Relaxed structures: SrRh2B2

Films of SrRh2B2 with (010) faces were cut to different thicknesses. Each has the bulk's composition, and bare surfaces. The in-plane lattice was held at the bulk's, and all atoms relaxed.

SrRh2B2 (Fddd), relaxed in PBEsol:
{"group": "Fddd", "origin": 2, "cell": {"a": 5.995, "b": 9.326, "c": 10.587}, "sites": [["B", "16f", 0.125, 0.2978, 0.125], ["Rh", "16g", 0.125, 0.125, 0.2553], ["Sr", "8b", 0.125, 0.125, 0.625]]}

SrRh2B2 (Fddd), relaxed in r2SCAN+D3(BJ)-ATM:
{"group": "Fddd", "origin": 2, "cell": {"a": 6.017, "b": 9.376, "c": 10.61}, "sites": [["B", "16f", 0.125, 0.2971, 0.125], ["Rh", "16g", 0.125, 0.125, 0.2557], ["Sr", "8b", 0.125, 0.125, 0.625]]}

The (010) surface of SrRh2B2 (Fddd), 4.7 Å film, relaxed in r2SCAN:
10
Lattice="6.1155 -0.0029 0 -2.9728 5.2491 0 0 0 16.7706" pbc="T T F"
B 1.571 2.623 6.874
Sr 0 0 6.964
Rh 3.131 1.547 7.234
Rh 0.011 3.699 7.234
B -1.486 2.625 8.173
B 3.058 -0.001 8.598
Rh 4.555 1.073 9.536
Rh -1.413 4.173 9.536
Sr 1.571 2.623 9.806
B 0 0 9.896

The (010) surface of SrRh2B2 (Fddd), 4.7 Å film, relaxed in PBEsol:
10
Lattice="6.0833 0.0005 0 -2.9542 5.2163 0 0 0 16.7706" pbc="T T F"
B 1.565 2.608 6.901
Sr 0 0 6.969
Rh 3.092 1.485 7.254
Rh 0.037 3.732 7.254
B -1.477 2.608 8.081
B 3.042 0 8.69
Rh 4.556 1.124 9.517
Rh -1.427 4.093 9.517
Sr 1.565 2.608 9.802
B 0 0 9.869

The (010) surface of SrRh2B2 (Fddd), 4.7 Å film, relaxed in r2SCAN+D3(BJ)-ATM:
10
Lattice="6.0986 -0.0033 0 -2.9649 5.2352 0 0 0 16.7706" pbc="T T F"
B 1.567 2.616 6.87
Sr 0 0 6.966
Rh 3.125 1.54 7.23
Rh 0.009 3.692 7.23
B -1.482 2.618 8.172
B 3.049 -0.002 8.599
Rh 4.541 1.072 9.54
Rh -1.407 4.16 9.54
Sr 1.567 2.616 9.805
B 0 0 9.901

The (010) surface of SrRh2B2 (Fddd), 7.0 Å film, relaxed in r2SCAN:
15
Lattice="6.1155 -0.0029 0 -2.9728 5.2491 0 0 0 19.1019" pbc="T T F"
B 1.571 2.623 6.738
Sr 0 0 6.916
Rh 3.323 1.856 7.219
Rh -0.18 3.39 7.219
B 3.058 -0.001 7.994
B -1.486 2.625 8.688
Rh 4.32 0.713 9.551
Sr 1.571 2.623 9.551
Rh -1.177 4.533 9.551
B 0 0 10.413
B 3.058 -0.001 11.108
Rh 1.328 0.727 11.883
Rh 1.814 4.52 11.883
Sr -1.486 2.625 12.186
B 1.571 2.623 12.364

The (010) surface of SrRh2B2 (Fddd), 7.0 Å film, relaxed in PBEsol:
15
Lattice="6.0833 0.0005 0 -2.9542 5.2163 0 0 0 19.1019" pbc="T T F"
B 1.565 2.608 6.763
Sr 0 0 6.96
Rh 3.321 1.856 7.233
Rh -0.192 3.36 7.233
B 3.042 0 7.99
B -1.477 2.608 8.713
Rh 4.289 0.707 9.551
Sr 1.565 2.608 9.551
Rh -1.16 4.51 9.551
B 0 0 10.389
B 3.042 0 11.112
Rh 1.306 0.715 11.869
Rh 1.823 4.502 11.869
Sr -1.477 2.608 12.142
B 1.565 2.608 12.339

The (010) surface of SrRh2B2 (Fddd), 7.0 Å film, relaxed in r2SCAN+D3(BJ)-ATM:
15
Lattice="6.0986 -0.0033 0 -2.9649 5.2352 0 0 0 19.1019" pbc="T T F"
B 1.567 2.616 6.737
Sr 0 0 6.917
Rh 3.317 1.852 7.219
Rh -0.183 3.38 7.219
B 3.049 -0.002 7.994
B -1.482 2.618 8.693
Rh 4.308 0.711 9.551
Sr 1.567 2.616 9.551
Rh -1.174 4.521 9.551
B 0 0 10.409
B 3.049 -0.002 11.108
Rh 1.322 0.723 11.883
Rh 1.812 4.509 11.883
Sr -1.482 2.618 12.184
B 1.567 2.616 12.365

The (010) surface of SrRh2B2 (Fddd), 9.3 Å film, relaxed in r2SCAN:
20
Lattice="6.1155 -0.0029 0 -2.9728 5.2491 0 0 0 21.4331" pbc="T T F"
B 1.571 2.623 6.764
Sr 0 0 6.917
Rh 3.334 1.866 7.22
Rh -0.191 3.38 7.22
B 3.058 -0.001 7.961
B -1.486 2.625 8.68
Rh 4.294 0.675 9.536
Rh -1.152 4.571 9.536
Sr 1.571 2.623 9.577
B 0 0 10.258
B 3.058 -0.001 11.175
Rh 1.236 0.677 11.897
Sr -1.486 2.625 11.856
Rh 1.906 4.569 11.897
B 1.571 2.623 12.753
B 0 0 13.472
Rh 0.276 1.867 14.213
Rh 2.867 3.379 14.213
Sr 3.058 -0.001 14.516
B -1.486 2.625 14.669

The (010) surface of SrRh2B2 (Fddd), 9.3 Å film, relaxed in PBEsol:
20
Lattice="6.0833 0.0005 0 -2.9542 5.2163 0 0 0 21.4331" pbc="T T F"
B 1.565 2.608 6.795
Sr 0 0 6.964
Rh 3.332 1.868 7.244
Rh -0.203 3.349 7.244
B 3.042 0 7.962
B -1.477 2.608 8.72
Rh 4.267 0.67 9.542
Rh -1.138 4.547 9.542
Sr 1.565 2.608 9.585
B 0 0 10.26
B 3.042 0 11.173
Sr -1.477 2.608 11.848
Rh 1.226 0.669 11.891
Rh 1.903 4.547 11.891
B 1.565 2.608 12.713
B 0 0 13.471
Rh 0.29 1.868 14.189
Rh 2.839 3.349 14.189
Sr 3.042 0 14.469
B -1.477 2.608 14.638

The (010) surface of SrRh2B2 (Fddd), 9.3 Å film, relaxed in r2SCAN+D3(BJ)-ATM:
20
Lattice="6.0986 -0.0033 0 -2.9649 5.2352 0 0 0 21.4331" pbc="T T F"
B 1.567 2.616 6.764
Sr 0 0 6.92
Rh 3.327 1.862 7.222
Rh -0.194 3.369 7.222
B 3.049 -0.002 7.962
B -1.482 2.618 8.688
Rh 4.283 0.673 9.538
Rh -1.149 4.558 9.538
Sr 1.567 2.616 9.577
B 0 0 10.258
B 3.049 -0.002 11.176
Rh 1.233 0.675 11.895
Sr -1.482 2.618 11.856
Rh 1.9 4.557 11.895
B 1.567 2.616 12.745
B 0 0 13.471
Rh 0.278 1.864 14.211
Rh 2.856 3.368 14.211
Sr 3.049 -0.002 14.513
B -1.482 2.618 14.669
